Magnetic moments of CrTaO4 (I41md)

The starting structure is Materials Project mp-753467.

Method
VASP relaxed the atoms and the lattice in PBE+U, with PBE PAW potentials (O, Cr_pv, Ta_pv), a 520 eV cutoff, Gaussian smearing of 0.05 eV, U = 3.7 eV on Cr d and 5×5×5 k-points along the computed cell's own vectors. r2SCAN was run once at that geometry, with no U, from the same starting spins. Its potential for Cr has the 3p shell in the core. The spins are collinear and spin–orbit coupling is left out, so no moment has an orbital part. An atom's moment is the part within a sphere round it, so the atoms' moments needn't add up to the cell's. In a test, such moments on V to Ni lay typically 0.2 to 0.4 μB from measured ordered moments. In a test, a search of spin orders like the one below ended with antiparallel spins for three in four known antiferromagnets, and with parallel ones for seven in eight ferromagnets.

Computing times, on virtual CPUs of a shared server
Method | k-points | Work | Runs | Total CPU time
PBE+U (VASP) | 5×5×5 | 1 cell of 12 atoms, relaxed | 5 | 62 min
r2SCAN (VASP) | 5×5×5 | 1 cell of 12 atoms, fixed geometry | 1 | 9.2 min
A total includes any relaxation, mostly from another method's geometry, and further runs for band edges, spin states, other properties or references, whose cells and meshes can differ.

The PBE+U formation energy is against the pure elements, each relaxed by the same method but with no U on Cr. It includes the fitted corrections of Wang et al. (2021) that the Materials Project uses: −0.687 eV for each O and −1.999 eV for each Cr. In a test on known compounds, such values lay typically 0.05 eV per atom from measured enthalpies, and over 0.18 in one case of ten. It doesn't show whether the crystal is stable against other compounds.

Results
Property | Method and value
Net spin moment of the 12-atom cell | PBE+U gives 6.00 μB, r2SCAN gives 6.00 μB
Formation energy | PBE+U gives −2.951 eV/atom
Volume | PBE+U gives 11.33 Å³ per atom

In PBE+U the state given has parallel spins, and a gap at the computed k-points. Its spins started with sizes of 4 μB on Cr. The crystal was first relaxed from a start with parallel spins, and two other patterns of signs were then tried at that geometry. The first state is the one given. The nearest other had antiparallel spins that cancel, and lay 1 meV per atom of Cr above it. So small a difference leaves the true order open. The relaxation kept the symmetry of the atoms and their starting spins. Any distortions of under 0.02 Å were then averaged out.

Structure
The crystal is tetragonal, I41md (No. 109), with a = 6.671 Å, c = 6.111 Å. These and the sites are of the conventional cell, and the computed one has 12 atoms.

Element | Site | Position | Spin moment in PBE+U (μB) | Spin moment in r2SCAN (μB)
O | 8b | 0.1958, 0, 0.5024 | −0.01 | 0.00
O | 8b | 0, 0.3028, 0.2426 | −0.03 | −0.01
Cr | 4a | 0, 0, 0.2501 | 2.94 | 2.88
Ta | 4a | 0, 0, 0.7598 | 0.03 | 0.04